Relaxed structures: Sn4SSe2Te

In Sn4SSe2Te, a fraction x of the Sn atoms was replaced by Ge. Every composition used one cell of 16 atoms with 8 of these sites, and the atoms and the lattice relaxed.

Ge4SSe2Te (P4mm), relaxed in PBEsol (VASP):
{"group": "P4mm", "cell": {"a": 3.976, "c": 11.331}, "sites": [["Ge", "1a", 0, 0, 0.2428], ["Ge", "1a", 0, 0, 0.7199], ["Ge", "1b", 0.5, 0.5, 0.0074], ["Ge", "1b", 0.5, 0.5, 0.4904], ["S", "1a", 0, 0, 0.5051], ["Se", "1a", 0, 0, 0.0156], ["Se", "1b", 0.5, 0.5, 0.2599], ["Te", "1b", 0.5, 0.5, 0.7588]]}
